Relaxed structures: Sb3GaSe4Te2

In Sb3GaSe4Te2, a fraction x of the Se atoms was replaced by S. Every composition used one cell of 10 atoms with 4 of these sites, and the atoms and the lattice relaxed.

Sb3GaSe4Te2 (Cm), relaxed in r2SCAN+D4 (VASP):
{"group": "Cm", "cell": {"a": 19.636, "b": 4.033, "c": 7.184, "beta": 96.18}, "sites": [["Ga", "2a", 0.0936, 0.5, 0.2069], ["Sb", "2a", 0.1034, 0, 0.6977], ["Sb", "2a", 0.4104, 0, 0.8053], ["Sb", "2a", 0.4213, 0.5, 0.2945], ["Se", "2a", 0.0106, 0.5, 0.4714], ["Se", "2a", 0.013, 0, 0.0329], ["Se", "2a", 0.3363, 0.5, 0.63], ["Se", "2a", 0.3393, 0, 0.0992], ["Te", "2a", 0.1775, 0, 0.3752], ["Te", "2a", 0.182, 0.5, 0.916]]}

Sb3GaSe4Te2 (Cm), relaxed in vdW-DF-C09 (SIESTA):
{"group": "Cm", "cell": {"a": 19.015, "b": 4.073, "c": 7.096, "beta": 96.77}, "sites": [["Ga", "2a", 0.1022, 0.5, 0.2014], ["Sb", "2a", 0.1034, 0, 0.6993], ["Sb", "2a", 0.4119, 0, 0.8061], ["Sb", "2a", 0.4132, 0.5, 0.3026], ["Se", "2a", 0.0092, 0.5, 0.4799], ["Se", "2a", 0.0124, 0, 0.0263], ["Se", "2a", 0.3289, 0.5, 0.621], ["Se", "2a", 0.3293, 0, 0.1032], ["Te", "2a", 0.1855, 0, 0.3786], ["Te", "2a", 0.1912, 0.5, 0.9107]]}

Sb3GaSe3STe2 (Cm), relaxed in r2SCAN+D3(BJ) (VASP):
{"group": "Cm", "cell": {"a": 19.089, "b": 4.003, "c": 7.267, "beta": 95.37}, "sites": [["Ga", "2a", 0.4073, 0, 0.7958], ["S", "2a", 0.4864, 0.5, 0.951], ["Sb", "2a", 0.0782, 0, 0.7162], ["Sb", "2a", 0.0865, 0.5, 0.1944], ["Sb", "2a", 0.3994, 0.5, 0.3039], ["Se", "2a", 0.1615, 0.5, 0.9075], ["Se", "2a", 0.1624, 0, 0.3614], ["Se", "2a", 0.4898, 0, 0.5359], ["Te", "2a", 0.3199, 0, 0.0838], ["Te", "2a", 0.3212, 0.5, 0.6208]]}

Sb3GaSe3STe2 (Cm), relaxed in rev-vdW-DF2 (VASP):
{"group": "Cm", "cell": {"a": 18.941, "b": 4.058, "c": 7.178, "beta": 95.56}, "sites": [["Ga", "2a", 0.0964, 0.5, 0.2025], ["S", "2a", 0.0107, 0, 0.0352], ["Sb", "2a", 0.1015, 0, 0.6995], ["Sb", "2a", 0.4141, 0, 0.8099], ["Sb", "2a", 0.4186, 0.5, 0.2899], ["Se", "2a", 0.0104, 0.5, 0.4688], ["Se", "2a", 0.3331, 0, 0.0996], ["Se", "2a", 0.3345, 0.5, 0.6329], ["Te", "2a", 0.1821, 0, 0.3772], ["Te", "2a", 0.1859, 0.5, 0.9136]]}

Sb3GaSe3STe2 (Cm), relaxed in vdW-DF-C09 (SIESTA):
{"group": "Cm", "cell": {"a": 18.715, "b": 4.051, "c": 7.115, "beta": 95.96}, "sites": [["Ga", "2a", 0.098, 0.5, 0.1996], ["S", "2a", 0.0111, 0, 0.0317], ["Sb", "2a", 0.1017, 0, 0.7024], ["Sb", "2a", 0.4155, 0.5, 0.295], ["Sb", "2a", 0.4156, 0, 0.8112], ["Se", "2a", 0.01, 0.5, 0.4709], ["Se", "2a", 0.3298, 0, 0.0998], ["Se", "2a", 0.3324, 0.5, 0.6287], ["Te", "2a", 0.1837, 0, 0.3776], ["Te", "2a", 0.1895, 0.5, 0.9122]]}

Sb3GaSe2S2Te2 (Cm), unstable to distortion according to a learned potential, relaxed in rev-vdW-DF2 (VASP):
{"group": "Cm", "cell": {"a": 18.787, "b": 4.017, "c": 7.219, "beta": 94.89}, "sites": [["Ga", "2a", 0.4044, 0, 0.8], ["S", "2a", 0.1576, 0, 0.3539], ["S", "2a", 0.4897, 0.5, 0.9585], ["Sb", "2a", 0.0834, 0, 0.7096], ["Sb", "2a", 0.087, 0.5, 0.193], ["Sb", "2a", 0.3991, 0.5, 0.3033], ["Se", "2a", 0.1688, 0.5, 0.9038], ["Se", "2a", 0.4909, 0, 0.5336], ["Te", "2a", 0.3141, 0, 0.0912], ["Te", "2a", 0.3177, 0.5, 0.6241]]}

Sb3GaSe2S2Te2 (Cm), unstable to distortion according to a learned potential, relaxed in r2SCAN+D4 (VASP):
{"group": "Cm", "cell": {"a": 18.993, "b": 3.969, "c": 7.334, "beta": 94.47}, "sites": [["Ga", "2a", 0.092, 0.5, 0.202], ["S", "2a", 0.0129, 0, 0.0546], ["S", "2a", 0.346, 0.5, 0.6554], ["Sb", "2a", 0.0995, 0, 0.6916], ["Sb", "2a", 0.4136, 0, 0.8049], ["Sb", "2a", 0.4195, 0.5, 0.2842], ["Se", "2a", 0.0085, 0.5, 0.4612], ["Se", "2a", 0.3374, 0, 0.0898], ["Te", "2a", 0.1787, 0, 0.3762], ["Te", "2a", 0.1792, 0.5, 0.9094]]}

Sb3GaSe2S2Te2 (Cm), unstable to distortion according to a learned potential, relaxed in vdW-DF-C09 (SIESTA):
{"group": "Cm", "cell": {"a": 18.591, "b": 4.013, "c": 7.123, "beta": 95.39}, "sites": [["Ga", "2a", 0.0977, 0.5, 0.196], ["S", "2a", 0.0105, 0, 0.036], ["S", "2a", 0.3396, 0.5, 0.6382], ["Sb", "2a", 0.1012, 0, 0.701], ["Sb", "2a", 0.4137, 0.5, 0.2978], ["Sb", "2a", 0.4139, 0, 0.8078], ["Se", "2a", 0.0089, 0.5, 0.4698], ["Se", "2a", 0.3277, 0, 0.0987], ["Te", "2a", 0.1838, 0, 0.3767], ["Te", "2a", 0.1904, 0.5, 0.907]]}

Sb3GaSeS3Te2 (Cm), relaxed in rev-vdW-DF2 (VASP):
{"group": "Cm", "cell": {"a": 18.651, "b": 3.988, "c": 7.187, "beta": 96.49}, "sites": [["Ga", "2a", 0.0956, 0.5, 0.2146], ["S", "2a", 0.0078, 0.5, 0.4579], ["S", "2a", 0.3349, 0.5, 0.6401], ["S", "2a", 0.3388, 0, 0.0925], ["Sb", "2a", 0.1024, 0, 0.694], ["Sb", "2a", 0.4071, 0, 0.8059], ["Sb", "2a", 0.4164, 0.5, 0.2956], ["Se", "2a", 0.0117, 0, 0.035], ["Te", "2a", 0.1856, 0, 0.3799], ["Te", "2a", 0.1871, 0.5, 0.9137]]}

Sb3GaSeS3Te2 (Cm), relaxed in vdW-DF-C09 (SIESTA):
{"group": "Cm", "cell": {"a": 18.209, "b": 3.991, "c": 7.124, "beta": 96.68}, "sites": [["Ga", "2a", 0.4007, 0, 0.7883], ["S", "2a", 0.166, 0.5, 0.906], ["S", "2a", 0.169, 0, 0.3668], ["S", "2a", 0.4927, 0, 0.5367], ["Sb", "2a", 0.0871, 0, 0.6987], ["Sb", "2a", 0.0926, 0.5, 0.1953], ["Sb", "2a", 0.3978, 0.5, 0.3065], ["Se", "2a", 0.4881, 0.5, 0.9658], ["Te", "2a", 0.3086, 0, 0.0882], ["Te", "2a", 0.3101, 0.5, 0.6187]]}

Sb3GaS4Te2 (Cm), relaxed in rev-vdW-DF2 (VASP):
{"group": "Cm", "cell": {"a": 18.001, "b": 3.959, "c": 7.319, "beta": 95.14}, "sites": [["Ga", "2a", 0.0939, 0.5, 0.2098], ["S", "2a", 0.0059, 0.5, 0.4469], ["S", "2a", 0.0117, 0, 0.053], ["S", "2a", 0.338, 0, 0.084], ["S", "2a", 0.3414, 0.5, 0.655], ["Sb", "2a", 0.0972, 0, 0.6906], ["Sb", "2a", 0.4142, 0.5, 0.287], ["Sb", "2a", 0.4153, 0, 0.8125], ["Te", "2a", 0.1837, 0.5, 0.9082], ["Te", "2a", 0.1862, 0, 0.382]]}

Sb3GaS4Te2 (Cm), relaxed in r2SCAN+D4 (VASP):
{"group": "Cm", "cell": {"a": 18.337, "b": 3.917, "c": 7.381, "beta": 95.06}, "sites": [["Ga", "2a", 0.4099, 0, 0.7869], ["S", "2a", 0.1547, 0, 0.3393], ["S", "2a", 0.1557, 0.5, 0.9216], ["S", "2a", 0.4866, 0.5, 0.939], ["S", "2a", 0.495, 0, 0.5568], ["Sb", "2a", 0.0832, 0, 0.7187], ["Sb", "2a", 0.0837, 0.5, 0.1905], ["Sb", "2a", 0.4035, 0.5, 0.3103], ["Te", "2a", 0.3187, 0.5, 0.6169], ["Te", "2a", 0.3218, 0, 0.091]]}

Sb3GaS4Te2 (Cm), relaxed in vdW-DF-C09 (SIESTA):
{"group": "Cm", "cell": {"a": 17.412, "b": 3.959, "c": 7.303, "beta": 95.2}, "sites": [["Ga", "2a", 0.0971, 0.5, 0.2072], ["S", "2a", 0.0053, 0.5, 0.4483], ["S", "2a", 0.0115, 0, 0.0521], ["S", "2a", 0.3327, 0, 0.084], ["S", "2a", 0.3386, 0.5, 0.6512], ["Sb", "2a", 0.0967, 0, 0.6913], ["Sb", "2a", 0.41, 0.5, 0.292], ["Sb", "2a", 0.4165, 0, 0.8133], ["Te", "2a", 0.1882, 0.5, 0.9061], ["Te", "2a", 0.1908, 0, 0.3837]]}
